Relaxed structures: Hf2ZrC2N

The amount of B in Hf2ZrC2N was varied, by putting it in place of one C atom (next to 6 Hf) in cells of 54, 24 and 12 atoms. In each cell the atoms and the lattice relaxed.

Hf2ZrC2N (P3m1), relaxed in optB86b-vdW (VASP):
{"group": "P3m1", "cell": {"a": 3.266, "c": 7.995}, "sites": [["C", "1b", "1/3", "2/3", 0.8323], ["C", "1c", "2/3", "1/3", 0.1718], ["Hf", "1a", 0, 0, 0.0006], ["Hf", "1b", "1/3", "2/3", 0.3292], ["N", "1a", 0, 0, 0.4958], ["Zr", "1c", "2/3", "1/3", 0.6702]]}

Hf2ZrC2N (P3m1), relaxed in SCAN (VASP):
{"group": "P3m1", "cell": {"a": 3.258, "c": 7.98}, "sites": [["C", "1b", "1/3", "2/3", 0.8332], ["C", "1c", "2/3", "1/3", 0.1724], ["Hf", "1a", 0, 0, 0.0008], ["Hf", "1b", "1/3", "2/3", 0.3278], ["N", "1a", 0, 0, 0.4951], ["Zr", "1c", "2/3", "1/3", 0.6708]]}

Hf2ZrC2N (P3m1), relaxed in HSE06 (our DFT code):
{"group": "P3m1", "cell": {"a": 3.268, "c": 7.999}, "sites": [["C", "1b", "1/3", "2/3", 0.8308], ["C", "1c", "2/3", "1/3", 0.1722], ["Hf", "1a", 0, 0, 0.0002], ["Hf", "1b", "1/3", "2/3", 0.3287], ["N", "1a", 0, 0, 0.4971], ["Zr", "1c", "2/3", "1/3", 0.6709]]}

B substituting for C (next to 6 Hf) in Hf2ZrC2N (P3m1), 5.56% B, relaxed in r2SCAN (our DFT code):
{"group": "R3m", "cell": {"a": 9.831, "c": 24.079}, "sites": [["B", "3a", 0, 0, 0.1677], ["C", "3a", 0, 0, 0.5017], ["C", "3a", 0, 0, 0.8352], ["C", "9b", 0.1104, 0.5552, 0.7214], ["C", "9b", 0.1108, 0.2216, 0.7216], ["C", "9b", 0.111, 0.2221, 0.3884], ["C", "18c", 0.0012, 0.3334, 0.5018], ["Hf", "9b", 0.1098, 0.5549, 0.8879], ["Hf", "9b", 0.1108, 0.5554, 0.5538], ["Hf", "9b", 0.1108, 0.5554, 0.2205], ["Hf", "9b", 0.2211, 0.4423, 0.7775], ["Hf", "9b", 0.222, 0.444, 0.4448], ["Hf", "9b", 0.2221, 0.4442, 0.1114], ["N", "9b", 0.2211, 0.1105, 0.6101], ["N", "9b", 0.2215, 0.4429, 0.9437], ["N", "9b", 0.2222, 0.1111, 0.9432], ["Zr", "3a", 0, 0, 0.0014], ["Zr", "3a", 0, 0, 0.3347], ["Zr", "3a", 0, 0, 0.6679], ["Zr", "18c", 0.0007, 0.3334, 0.0013]]}

B substituting for C (next to 6 Hf) in Hf2ZrC2N (P3m1), 5.56% B, relaxed in PBEsol (our DFT code):
{"group": "R3m", "cell": {"a": 9.764, "c": 23.892}, "sites": [["B", "3a", 0, 0, 0.1675], ["C", "3a", 0, 0, 0.5015], ["C", "3a", 0, 0, 0.8349], ["C", "9b", 0.1106, 0.5553, 0.7215], ["C", "9b", 0.1108, 0.2217, 0.7217], ["C", "9b", 0.111, 0.222, 0.3885], ["C", "18c", 0.001, 0.3334, 0.5016], ["Hf", "9b", 0.1092, 0.5546, 0.8884], ["Hf", "9b", 0.1108, 0.5554, 0.2208], ["Hf", "9b", 0.1109, 0.5554, 0.5542], ["Hf", "9b", 0.2209, 0.4418, 0.7774], ["Hf", "9b", 0.222, 0.444, 0.4448], ["Hf", "9b", 0.2221, 0.4442, 0.1114], ["N", "9b", 0.2212, 0.1106, 0.6102], ["N", "9b", 0.2216, 0.4431, 0.9438], ["N", "9b", 0.2221, 0.1111, 0.9433], ["Zr", "3a", 0, 0, 0.0011], ["Zr", "3a", 0, 0, 0.3343], ["Zr", "3a", 0, 0, 0.6676], ["Zr", "18c", 0.0007, 0.3334, 0.0009]]}

B substituting for C (next to 6 Hf) in Hf2ZrC2N (P3m1), 5.56% B, relaxed in HSE06 (our DFT code):
{"group": "R3m", "cell": {"a": 9.815, "c": 24.035}, "sites": [["B", "3a", 0, 0, 0.1677], ["C", "3a", 0, 0, 0.5017], ["C", "3a", 0, 0, 0.8351], ["C", "9b", 0.1105, 0.5552, 0.721], ["C", "9b", 0.1108, 0.2216, 0.7212], ["C", "9b", 0.111, 0.222, 0.3881], ["C", "18c", 0.0013, 0.3334, 0.5018], ["Hf", "9b", 0.1098, 0.5549, 0.8881], ["Hf", "9b", 0.1108, 0.5554, 0.2205], ["Hf", "9b", 0.1108, 0.5554, 0.5539], ["Hf", "9b", 0.2211, 0.4422, 0.7774], ["Hf", "9b", 0.222, 0.444, 0.4447], ["Hf", "9b", 0.2221, 0.4442, 0.1113], ["N", "9b", 0.2211, 0.1106, 0.6104], ["N", "9b", 0.2214, 0.4429, 0.9441], ["N", "9b", 0.2222, 0.1111, 0.9435], ["Zr", "3a", 0, 0, 0.0014], ["Zr", "3a", 0, 0, 0.3347], ["Zr", "3a", 0, 0, 0.6679], ["Zr", "18c", 0.0007, 0.3334, 0.0013]]}

B substituting for C (next to 6 Hf) in Hf2ZrC2N (P3m1), 12.5% B, relaxed in r2SCAN (our DFT code):
{"group": "P3m1", "cell": {"a": 6.565, "c": 8.041}, "sites": [["B", "1a", 0, 0, 0.1696], ["C", "1b", "1/3", "2/3", 0.8314], ["C", "3d", 0.0002, 0.5001, 0.1718], ["C", "3d", 0.3342, 0.1671, 0.8306], ["Hf", "1b", "1/3", "2/3", 0.3279], ["Hf", "1c", "2/3", "1/3", 0.0012], ["Hf", "3d", 0.168, 0.3359, 0.9998], ["Hf", "3d", 0.3352, 0.1676, 0.3302], ["N", "1c", "2/3", "1/3", 0.4979], ["N", "3d", 0.1677, 0.3353, 0.4981], ["Zr", "1a", 0, 0, 0.6706], ["Zr", "3d", 0.5, 0.0001, 0.6699]]}

B substituting for C (next to 6 Hf) in Hf2ZrC2N (P3m1), 12.5% B, relaxed in PBEsol (our DFT code):
{"group": "P3m1", "cell": {"a": 6.519, "c": 7.979}, "sites": [["B", "1a", 0, 0, 0.1691], ["C", "1b", "1/3", "2/3", 0.8319], ["C", "3d", 0.0001, 0.5001, 0.1712], ["C", "3d", 0.334, 0.167, 0.831], ["Hf", "1b", "1/3", "2/3", 0.3288], ["Hf", "1c", "2/3", "1/3", 0.0011], ["Hf", "3d", 0.1683, 0.3366, 0.9994], ["Hf", "3d", 0.336, 0.168, 0.3316], ["N", "1c", "2/3", "1/3", 0.498], ["N", "3d", 0.1675, 0.3351, 0.4983], ["Zr", "1a", 0, 0, 0.6697], ["Zr", "3d", 0.5001, 0.0001, 0.669]]}

B substituting for C (next to 6 Hf) in Hf2ZrC2N (P3m1), 12.5% B, relaxed in HSE06 (our DFT code):
{"group": "P3m1", "cell": {"a": 6.555, "c": 8.026}, "sites": [["B", "1a", 0, 0, 0.1697], ["C", "1b", "1/3", "2/3", 0.8302], ["C", "3d", 0.0002, 0.5001, 0.1718], ["C", "3d", 0.3342, 0.1671, 0.8294], ["Hf", "1b", "1/3", "2/3", 0.3283], ["Hf", "1c", "2/3", "1/3", 0.0009], ["Hf", "3d", 0.168, 0.336, 0.9996], ["Hf", "3d", 0.3352, 0.1676, 0.3305], ["N", "1c", "2/3", "1/3", 0.499], ["N", "3d", 0.1677, 0.3355, 0.4992], ["Zr", "1a", 0, 0, 0.6706], ["Zr", "3d", 0.5, 0, 0.6699]]}

B substituting for C (next to 6 Hf) in Hf2ZrC2N (P3m1), 25% B, relaxed in r2SCAN (our DFT code):
12
Lattice="3.2838 0 0 -1.6419 2.8439 0 0 0 16.2022" pbc="T T T"
B 1.642 0.948 1.372
Hf 0 1.896 2.751
N 0 0 4.102
Zr 1.642 0.948 5.467
C 0 1.896 6.77
Hf 0 0 8.122
C 1.642 0.948 9.494
Hf 0 1.896 10.745
N 0 0 12.092
Zr 1.642 0.948 13.488
C 0 1.896 14.77
Hf 0 0 16.141

B substituting for C (next to 6 Hf) in Hf2ZrC2N (P3m1), 25% B, relaxed in PBEsol (our DFT code):
12
Lattice="3.2583 0 0 -1.6292 2.8218 0 0 0 16.101" pbc="T T T"
B 1.629 0.941 1.36
Hf 0 1.881 2.754
N 0 0 4.074
Zr 1.629 0.941 5.436
C 0 1.881 6.73
Hf 0 0 8.074
C 1.629 0.941 9.429
Hf 0 1.881 10.683
N 0 0 12.021
Zr 1.629 0.941 13.388
C 0 1.881 14.685
Hf 0 0 16.023

B substituting for C (next to 6 Hf) in Hf2ZrC2N (P3m1), 25% B, relaxed in optB86b-vdW (VASP):
12
Lattice="3.2753 0 0 -1.6377 2.8365 0 0 0 16.1838" pbc="T T T"
B 1.638 0.946 1.37
Hf 0 1.891 2.766
N 0 0 4.094
Zr 1.638 0.946 5.466
C 0 1.891 6.768
Hf 0 0 8.116
C 1.638 0.946 9.48
Hf 0 1.891 10.736
N 0 0 12.075
Zr 1.638 0.946 13.458
C 0 1.891 14.757
Hf 0 0 16.108

B substituting for C (next to 6 Hf) in Hf2ZrC2N (P3m1), 25% B, relaxed in SCAN (VASP):
12
Lattice="3.2686 0 0 -1.6343 2.8307 0 0 0 16.14" pbc="T T T"
B 1.634 0.944 1.365
Hf 0 1.887 2.74
N 0 0 4.078
Zr 1.634 0.944 5.45
C 0 1.887 6.756
Hf 0 0 8.096
C 1.634 0.944 9.459
Hf 0 1.887 10.699
N 0 0 12.035
Zr 1.634 0.944 13.432
C 0 1.887 14.723
Hf 0 0 16.077

B substituting for C (next to 6 Hf) in Hf2ZrC2N (P3m1), 25% B, relaxed in HSE06 (our DFT code):
12
Lattice="3.2784 0 0 -1.6392 2.8392 0 0 0 16.1837" pbc="T T T"
B 1.639 0.946 1.37
Hf 0 1.893 2.754
N 0 0 4.109
Zr 1.639 0.946 5.463
C 0 1.893 6.755
Hf 0 0 8.111
C 1.639 0.946 9.483
Hf 0 1.893 10.734
N 0 0 12.085
Zr 1.639 0.946 13.472
C 0 1.893 14.742
Hf 0 0 16.116
